Relaxed structures: ZrTaW2C4

Films of ZrTaW2C4 with (010) faces were cut to different thicknesses. Each has the bulk's composition, and bare surfaces. Indices refer to the conventional cell of the ordered crystal (P21/m). The in-plane lattice was held at the bulk's, and all atoms relaxed.

ZrTaW2C4 (P21/m), relaxed in PBEsol:
{"group": "P2_1/m", "cell": {"a": 6.263, "b": 3.116, "c": 9.446, "beta": 107.96}, "sites": [["C", "2e", 0.08, 0.25, 0.3665], ["C", "2e", 0.1888, 0.75, 0.136], ["C", "2e", 0.3139, 0.25, 0.8839], ["C", "2e", 0.4383, 0.75, 0.6283], ["Ta", "2e", 0.43, 0.25, 0.1275], ["W", "2e", 0.0584, 0.75, 0.8905], ["W", "2e", 0.3339, 0.75, 0.3909], ["Zr", "2e", 0.1802, 0.25, 0.6312]]}

The (010) surface of ZrTaW2C4 (P21/m), 4.7 Å film, relaxed in r2SCAN:
24
Lattice="9.5209 0.0307 0 -1.9248 5.9883 0 0 0 16.1174" pbc="T T F"
C 3.1 0.286 6.388
C 6.659 4.858 6.425
Zr 5.654 1.151 6.479
C 7.801 1.898 6.55
C 2.656 3.331 6.52
Ta 0.299 2.571 6.642
W 4.726 4.178 6.739
W -0.658 5.639 6.74
W 8.199 0.452 8.059
C 0.824 1.152 8.059
W 3.007 2.036 8.059
C 5.103 2.625 8.059
Ta 7.24 3.401 8.059
C -0.195 4.056 8.059
Zr 1.972 4.92 8.059
C 4.213 5.67 8.059
W 4.726 4.178 9.379
W -0.658 5.639 9.378
Ta 0.299 2.571 9.476
Zr 5.654 1.151 9.639
C 7.801 1.898 9.568
C 2.656 3.331 9.598
C 3.1 0.286 9.729
C 6.659 4.858 9.692

The (010) surface of ZrTaW2C4 (P21/m), 4.7 Å film, relaxed in PBEsol:
24
Lattice="9.4459 -0.0019 0 -1.9301 5.9586 0 0 0 16.1174" pbc="T T F"
C 6.635 4.822 6.439
C 3.139 0.354 6.479
Zr 5.543 1.119 6.498
C 2.651 3.349 6.46
C 7.745 1.855 6.551
Ta 0.328 2.59 6.645
W 4.626 4.1 6.74
W -0.717 5.579 6.752
W 8.118 0.419 8.059
C 0.798 1.144 8.059
W 2.937 1.867 8.059
C 5.041 2.579 8.059
Ta 7.176 3.332 8.059
C -0.192 4.047 8.059
Zr 1.953 4.85 8.059
C 4.145 5.614 8.059
W 4.626 4.1 9.377
W -0.717 5.579 9.365
Ta 0.328 2.59 9.473
C 3.139 0.354 9.639
Zr 5.543 1.119 9.619
C 7.745 1.855 9.567
C 2.651 3.349 9.657
C 6.635 4.822 9.678

The (010) surface of ZrTaW2C4 (P21/m), 6.2 Å film, relaxed in r2SCAN:
32
Lattice="9.5209 0.0307 0 -1.9248 5.9883 0 0 0 17.6762" pbc="T T F"
C 3.041 0.335 6.332
Zr 5.946 1.009 6.373
C 6.714 4.874 6.439
C 7.892 1.876 6.512
C 2.692 3.408 6.467
Ta 0.37 2.571 6.682
W 4.706 4.107 6.793
W -0.842 5.53 6.771
W 3.1 1.732 7.598
C 5.137 2.485 7.849
Ta 7.24 3.315 7.979
C -0.183 4.069 8.016
Zr 2.01 4.864 7.992
W 8.267 0.342 8.122
C 0.886 1.191 8.052
C 4.266 5.527 8.104
C 3.33 0.492 9.572
C 6.71 4.828 9.624
W -0.671 5.677 9.554
Zr 5.586 1.155 9.684
C 7.779 1.95 9.661
Ta 0.356 2.704 9.697
C 2.459 3.534 9.827
W 4.496 4.287 10.078
W 8.438 0.489 10.905
W 2.89 1.912 10.883
Ta 7.226 3.448 10.994
C 0.882 1.145 11.237
C 4.904 2.611 11.209
C -0.296 4.143 11.164
Zr 1.65 5.01 11.303
C 4.555 5.684 11.344

The (010) surface of ZrTaW2C4 (P21/m), 6.2 Å film, relaxed in PBEsol:
32
Lattice="9.4459 -0.0019 0 -1.9301 5.9586 0 0 0 17.6762" pbc="T T F"
C 3.078 0.35 6.411
Zr 5.767 1.053 6.444
C 2.673 3.383 6.441
C 7.792 1.837 6.533
C 6.654 4.835 6.459
Ta 0.351 2.562 6.677
W 4.641 4.077 6.808
W -0.806 5.539 6.778
W 3.021 1.775 7.725
C 5.05 2.523 7.961
Ta 7.182 3.293 8.003
C -0.188 4.053 8.018
Zr 1.972 4.842 7.972
W 8.175 0.342 8.096
C 0.856 1.169 8.066
C 4.198 5.543 8.082
C 3.318 0.414 9.595
C 6.66 4.788 9.611
W -0.659 5.615 9.58
Zr 5.544 1.114 9.704
C 7.704 1.903 9.658
Ta 0.334 2.664 9.673
C 2.466 3.434 9.715
W 4.495 4.181 9.951
W 8.322 0.418 10.898
W 2.875 1.879 10.868
Ta 7.165 3.395 10.999
C -0.277 4.12 11.143
C 0.862 1.122 11.217
C 4.843 2.574 11.235
Zr 1.748 4.904 11.233
C 4.438 5.607 11.265

The (010) surface of ZrTaW2C4 (P21/m), 7.8 Å film, relaxed in r2SCAN:
40
Lattice="9.5209 0.0307 0 -1.9248 5.9883 0 0 0 19.2349" pbc="T T F"
C 2.897 0.459 6.393
Zr 5.853 1.174 6.426
C 2.736 3.445 6.398
C 6.687 4.849 6.391
C 7.868 1.9 6.538
Ta 0.341 2.505 6.651
W 4.68 4.134 6.733
W -0.913 5.505 6.793
W 3.057 1.816 7.731
Zr 1.98 4.899 7.866
C 5.082 2.647 7.983
C -0.151 4.064 8.006
C 4.211 5.615 8.005
W 8.218 0.332 8.1
C 0.833 1.167 8.097
Ta 7.243 3.358 8.067
C 3.321 0.487 9.617
Zr 5.53 1.136 9.617
C 7.803 1.889 9.617
Ta 0.445 2.77 9.617
C 2.545 3.432 9.617
W 4.552 4.155 9.617
C 6.713 4.851 9.617
W -0.551 5.831 9.617
W 8.218 0.332 11.135
C 0.833 1.167 11.138
Ta 7.243 3.358 11.168
C -0.151 4.064 11.229
C 4.211 5.615 11.23
C 5.082 2.647 11.252
Zr 1.98 4.899 11.369
W 3.057 1.816 11.504
W -0.913 5.505 12.442
W 4.68 4.134 12.502
Ta 0.341 2.505 12.584
C 7.868 1.9 12.697
C 2.897 0.459 12.842
Zr 5.853 1.174 12.809
C 2.736 3.445 12.837
C 6.687 4.849 12.843

The (010) surface of ZrTaW2C4 (P21/m), 7.8 Å film, relaxed in PBEsol:
40
Lattice="9.4459 -0.0019 0 -1.9301 5.9586 0 0 0 19.2349" pbc="T T F"
C 2.978 0.391 6.412
C 2.657 3.383 6.409
C 6.639 4.822 6.417
Zr 5.724 1.153 6.464
C 7.786 1.861 6.538
Ta 0.333 2.555 6.686
W 4.628 4.095 6.743
W -0.857 5.523 6.8
W 2.999 1.82 7.769
Zr 1.957 4.856 7.911
C 5.022 2.621 8.01
C 4.153 5.571 8.014
W 8.118 0.343 8.094
C 0.828 1.127 8.102
Ta 7.174 3.317 8.065
C -0.176 4.072 8.056
C 3.305 0.452 9.617
Zr 5.482 1.113 9.617
C 7.716 1.857 9.617
Ta 0.422 2.674 9.617
C 2.527 3.332 9.617
W 4.51 4.106 9.617
C 6.649 4.829 9.617
W -0.533 5.661 9.617
W 8.118 0.343 11.141
C 0.828 1.127 11.133
C 5.022 2.621 11.225
Ta 7.174 3.317 11.17
C -0.176 4.072 11.179
C 4.153 5.571 11.221
Zr 1.957 4.856 11.324
W 2.999 1.82 11.466
W -0.857 5.523 12.434
Ta 0.333 2.555 12.549
W 4.628 4.095 12.492
C 7.786 1.861 12.697
C 2.978 0.391 12.823
Zr 5.724 1.153 12.771
C 2.657 3.383 12.826
C 6.639 4.822 12.818
